Relaxed structures: Ti2Nb3CN4

Films of Ti2Nb3CN4 with (010) faces were cut to different thicknesses. Each has the bulk's composition, and bare surfaces. Indices refer to the conventional cell of the ordered crystal (Immm). The in-plane lattice was held at the bulk's, and all atoms relaxed.

The (010) surface of Ti2Nb3CN4 (Immm), 4.3 Å film, relaxed in PBEsol (VASP):
20
Lattice="15.4 0 0 0 3.0482 0 0 0 15.1606" pbc="T T F"
N 1.542 1.524 6.447
N 4.652 1.524 6.381
N 10.748 1.524 6.381
N 13.858 1.524 6.447
C 7.7 1.524 6.484
Nb 0 0 6.599
Nb 3.098 0 6.638
Ti 6.159 0 6.613
Ti 9.241 0 6.613
Nb 12.302 0 6.638
Ti 1.541 1.524 8.548
Nb 4.602 1.524 8.522
Nb 10.798 1.524 8.522
Ti 13.859 1.524 8.548
Nb 7.7 1.524 8.562
C 0 0 8.677
N 6.158 0 8.713
N 9.242 0 8.713
N 3.048 0 8.78
N 12.352 0 8.78

The (010) surface of Ti2Nb3CN4 (Immm), 6.5 Å film, relaxed in PBEsol (VASP):
30
Lattice="15.4 0 0 0 3.0482 0 0 0 17.3211" pbc="T T F"
N 1.556 1.524 6.428
N 4.631 1.524 6.387
C 7.7 1.524 6.428
N 10.769 1.524 6.387
N 13.844 1.524 6.428
Nb 0 0 6.641
Ti 6.19 0 6.637
Ti 9.21 0 6.637
Nb 3.112 0 6.671
Nb 12.288 0 6.671
C 0 0 8.661
N 3.002 0 8.661
N 6.168 0 8.661
N 9.232 0 8.661
N 12.398 0 8.661
Ti 1.496 1.524 8.661
Nb 4.622 1.524 8.661
Nb 7.7 1.524 8.661
Nb 10.778 1.524 8.661
Ti 13.904 1.524 8.661
Nb 0 0 10.68
Nb 3.112 0 10.65
Ti 6.19 0 10.684
Ti 9.21 0 10.684
Nb 12.288 0 10.65
N 1.556 1.524 10.893
N 4.631 1.524 10.934
C 7.7 1.524 10.893
N 10.769 1.524 10.934
N 13.844 1.524 10.893

The (010) surface of Ti2Nb3CN4 (Immm), 8.6 Å film, relaxed in PBEsol (VASP):
40
Lattice="15.4 0 0 0 3.0482 0 0 0 19.4817" pbc="T T F"
N 4.675 1.524 6.302
N 10.725 1.524 6.302
N 1.556 1.524 6.466
C 7.7 1.524 6.468
N 13.844 1.524 6.466
Nb 0 0 6.642
Nb 3.159 0 6.637
Ti 6.167 0 6.583
Ti 9.233 0 6.583
Nb 12.241 0 6.637
Nb 4.556 1.524 8.544
Nb 10.844 1.524 8.544
C 0 0 8.642
N 6.141 0 8.602
N 9.259 0 8.602
N 2.984 0 8.723
N 12.416 0 8.723
Ti 1.513 1.524 8.682
Nb 7.7 1.524 8.711
Ti 13.888 1.524 8.682
Nb 0 0 10.771
Ti 6.187 0 10.8
Ti 9.213 0 10.8
N 4.716 1.524 10.758
C 7.7 1.524 10.84
N 10.684 1.524 10.758
Nb 3.144 0 10.938
Nb 12.256 0 10.938
N 1.559 1.524 10.88
N 13.841 1.524 10.88
Nb 4.541 1.524 12.845
Nb 7.7 1.524 12.839
Nb 10.859 1.524 12.845
Ti 1.533 1.524 12.899
Ti 13.867 1.524 12.899
C 0 0 13.013
N 6.144 0 13.016
N 9.256 0 13.016
N 3.025 0 13.18
N 12.375 0 13.18
